Relaxed structures: Ga3P2Sb

The amount of Te in Ga3P2Sb was varied, by putting it in place of one Sb atom (site 2 of 2) in cells of 36 and 24 atoms. In each cell the atoms and the lattice relaxed.

Ga3P2Sb (P3m1), relaxed in PBE (GPAW):
{"group": "P3m1", "cell": {"a": 4.064, "c": 20.129}, "sites": [["Ga", "1b", "1/3", "2/3", 0.3531], ["Ga", "1b", "1/3", "2/3", 0.6667], ["Ga", "1b", "1/3", "2/3", 0.9807], ["Ga", "1c", "2/3", "1/3", 0.1675], ["Ga", "1c", "2/3", "1/3", 0.5095], ["Ga", "1c", "2/3", "1/3", 0.8238], ["P", "1b", "1/3", "2/3", 0.4722], ["P", "1b", "1/3", "2/3", 0.7868], ["P", "1c", "2/3", "1/3", 0.6295], ["P", "1c", "2/3", "1/3", 0.9443], ["Sb", "1b", "1/3", "2/3", 0.1144], ["Sb", "1c", "2/3", "1/3", 0.2994]]}

Te substituting for Sb (site 2 of 2) in Ga3P2Sb (P3m1), 16.7% Te, relaxed in PBEsol (VASP):
{"group": "P31m", "cell": {"a": 6.914, "c": 19.877}, "sites": [["Ga", "1a", 0, 0, 0.1595], ["Ga", "1a", 0, 0, 0.5122], ["Ga", "1a", 0, 0, 0.8233], ["Ga", "2b", "1/3", "2/3", 0.1672], ["Ga", "2b", "1/3", "2/3", 0.5117], ["Ga", "2b", "1/3", "2/3", 0.8229], ["Ga", "3c", 0, 0.6608, 0.3573], ["Ga", "3c", 0, 0.6659, 0.9776], ["Ga", "3c", 0, 0.6666, 0.6677], ["P", "1a", 0, 0, 0.6309], ["P", "1a", 0, 0, 0.9434], ["P", "2b", "1/3", "2/3", 0.6306], ["P", "2b", "1/3", "2/3", 0.9426], ["P", "3c", 0, 0.6669, 0.7869], ["P", "3c", 0, 0.6678, 0.4747], ["Sb", "2b", "1/3", "2/3", 0.2993], ["Sb", "3c", 0, 0.661, 0.112], ["Te", "1a", 0, 0, 0.2978]]}

Te substituting for Sb (site 2 of 2) in Ga3P2Sb (P3m1), 16.7% Te, relaxed in PBE (GPAW):
{"group": "P31m", "cell": {"a": 7.047, "c": 20.249}, "sites": [["Ga", "1a", 0, 0, 0.1593], ["Ga", "1a", 0, 0, 0.5118], ["Ga", "1a", 0, 0, 0.8235], ["Ga", "2b", "1/3", "2/3", 0.1669], ["Ga", "2b", "1/3", "2/3", 0.5114], ["Ga", "2b", "1/3", "2/3", 0.8231], ["Ga", "3c", 0, 0.6599, 0.3564], ["Ga", "3c", 0, 0.666, 0.9785], ["Ga", "3c", 0, 0.6666, 0.6676], ["P", "1a", 0, 0, 0.6306], ["P", "1a", 0, 0, 0.9438], ["P", "2b", "1/3", "2/3", 0.6304], ["P", "2b", "1/3", "2/3", 0.9431], ["P", "3c", 0, 0.6669, 0.7869], ["P", "3c", 0, 0.6677, 0.4742], ["Sb", "2b", "1/3", "2/3", 0.2991], ["Sb", "3c", 0, 0.6612, 0.1127], ["Te", "1a", 0, 0, 0.2981]]}

Te substituting for Sb (site 2 of 2) in Ga3P2Sb (P3m1), 16.7% Te, relaxed in r2SCAN (GPAW):
{"group": "P31m", "cell": {"a": 6.959, "c": 19.982}, "sites": [["Ga", "1a", 0, 0, 0.1594], ["Ga", "1a", 0, 0, 0.5115], ["Ga", "1a", 0, 0, 0.8238], ["Ga", "2b", "1/3", "2/3", 0.1668], ["Ga", "2b", "1/3", "2/3", 0.5112], ["Ga", "2b", "1/3", "2/3", 0.8234], ["Ga", "3c", 0, 0.6596, 0.356], ["Ga", "3c", 0, 0.6659, 0.9788], ["Ga", "3c", 0, 0.6666, 0.6676], ["P", "1a", 0, 0, 0.6304], ["P", "1a", 0, 0, 0.9441], ["P", "2b", "1/3", "2/3", 0.6303], ["P", "2b", "1/3", "2/3", 0.9434], ["P", "3c", 0, 0.6669, 0.787], ["P", "3c", 0, 0.6675, 0.4737], ["Sb", "2b", "1/3", "2/3", 0.2989], ["Sb", "3c", 0, 0.6616, 0.113], ["Te", "1a", 0, 0, 0.298]]}

Te substituting for Sb (site 2 of 2) in Ga3P2Sb (P3m1), 25% Te, relaxed in PBEsol (VASP):
24
Lattice="3.9826 0 0 -1.9913 3.449 0 0 0 40.0465" pbc="T T T"
Sb 0 2.299 2.095
Ga 1.991 1.15 3.146
Te 1.991 1.15 5.931
Ga 0 2.299 7.293
P 0 2.299 9.652
Ga 1.991 1.15 10.393
P 1.991 1.15 12.755
Ga 0 2.299 13.492
P 0 2.299 15.862
Ga 1.991 1.15 16.592
P 1.991 1.15 18.97
Ga 0 2.299 19.683
Sb 0 2.299 22.334
Ga 1.991 1.15 23.412
Sb 1.991 1.15 26.018
Ga 0 2.299 27.109
P 0 2.299 29.451
Ga 1.991 1.15 30.19
P 1.991 1.15 32.559
Ga 0 2.299 33.294
P 0 2.299 35.666
Ga 1.991 1.15 36.387
P 1.991 1.15 38.77
Ga 0 2.299 39.459

Te substituting for Sb (site 2 of 2) in Ga3P2Sb (P3m1), 25% Te, relaxed in PBE (GPAW):
24
Lattice="4.0608 0 0 -2.0304 3.5167 0 0 0 40.7374" pbc="T T T"
Sb 0 2.344 2.139
Ga 2.03 1.172 3.182
Te 2.03 1.172 6.032
Ga 0 2.344 7.398
P 0 2.344 9.81
Ga 2.03 1.172 10.571
P 2.03 1.172 12.979
Ga 0 2.344 13.732
P 0 2.344 16.145
Ga 2.03 1.172 16.892
P 2.03 1.172 19.315
Ga 0 2.344 20.047
Sb 0 2.344 22.74
Ga 2.03 1.172 23.815
Sb 2.03 1.172 26.468
Ga 0 2.344 27.556
P 0 2.344 29.95
Ga 2.03 1.172 30.699
P 2.03 1.172 33.113
Ga 0 2.344 33.858
P 0 2.344 36.279
Ga 2.03 1.172 37.014
P 2.03 1.172 39.442
Ga 0 2.344 40.145

Te substituting for Sb (site 2 of 2) in Ga3P2Sb (P3m1), 25% Te, relaxed in r2SCAN (GPAW):
24
Lattice="4.01 0 0 -2.005 3.4727 0 0 0 40.2597" pbc="T T T"
Sb 0 2.315 2.126
Ga 2.005 1.158 3.148
Te 2.005 1.158 5.965
Ga 0 2.315 7.312
P 0 2.315 9.69
Ga 2.005 1.158 10.446
P 2.005 1.158 12.823
Ga 0 2.315 13.574
P 0 2.315 15.957
Ga 2.005 1.158 16.7
P 2.005 1.158 19.092
Ga 0 2.315 19.823
Sb 0 2.315 22.475
Ga 2.005 1.158 23.529
Sb 2.005 1.158 26.147
Ga 0 2.315 27.212
P 0 2.315 29.58
Ga 2.005 1.158 30.331
P 2.005 1.158 32.718
Ga 0 2.315 33.463
P 0 2.315 35.854
Ga 2.005 1.158 36.586
P 2.005 1.158 38.987
Ga 0 2.315 39.692
